Crystal record: CaAu2Te2 (P-3m1)

CaAu2Te2 was modelled from SrAu2Te2 (P-3m1) by replacing Sr by Ca.

Method
We optimised the atoms and lattice with plane-wave r2SCAN+D3(BJ) in VASP, keeping the symmetry. For comparison we relaxed it with rev-vdW-DF2 (Quantum ESPRESSO), LDA (VASP) and optPBE-vdW (VASP).

Computing times, on virtual CPUs of a shared Intel Xeon server
Method | k-points | One run
r2SCAN+D3(BJ) (VASP) | 7×7×4 | not given
r2SCAN+D3(BJ) (GPAW) | 7×7×4 | 51 s on 4 CPUs
rev-vdW-DF2 (Quantum ESPRESSO) | 7×7×4 | not given
LDA (VASP) | 7×7×4 | not given
optPBE-vdW (VASP) | 7×7×4 | not given
r2SCAN+D4 (VASP) | 7×7×4 | not given
One run is the wall time to compute the 5-atom cell from scratch, at fixed geometry with those k-points, plus any analysis of its bands, orbitals and charges, which differs between methods.

A machine-learned potential finds that this structure, once disturbed, distorts and gains at least 15 meV per atom. optPBE-vdW is a nonlocal van der Waals functional whose exchange was fitted to molecular dimers.

Structure
The crystal is trigonal (P-3m1). Its primitive cell in extended XYZ format, in Å:
5
Lattice="4.6103 0 0 -2.3051 3.9926 0 0 0 7.5953" pbc="T T T"
Ca 0 0 0
Te 0 2.662 5.456
Te 2.305 1.331 2.139
Au 0 2.662 1.755
Au 2.305 1.331 5.841

Properties
Property | Method and value
Formation energy (eV/atom) | r2SCAN+D3(BJ) gives −0.694, rev-vdW-DF2 gives −0.584, LDA gives −0.610, optPBE-vdW gives −0.635
Volume per atom (Å³) | r2SCAN+D3(BJ) gives 27.96, rev-vdW-DF2 gives 28.34, LDA gives 26.32, optPBE-vdW gives 29.75
Bulk modulus (GPa) | rev-vdW-DF2 gives 38
Shear modulus (GPa) | rev-vdW-DF2 gives 14
Debye temperature from elasticity (K) | rev-vdW-DF2 gives 144
Highest TO phonon at Γ (cm⁻¹) | rev-vdW-DF2 gives 178

It has no band gap in r2SCAN+D3(BJ). The hybrid HSE06+D3(BJ) in the program VASP has no result, as it failed a test of convergence.

Stability
At 0 K, rev-vdW-DF2 finds no imaginary vibration at the zone centre.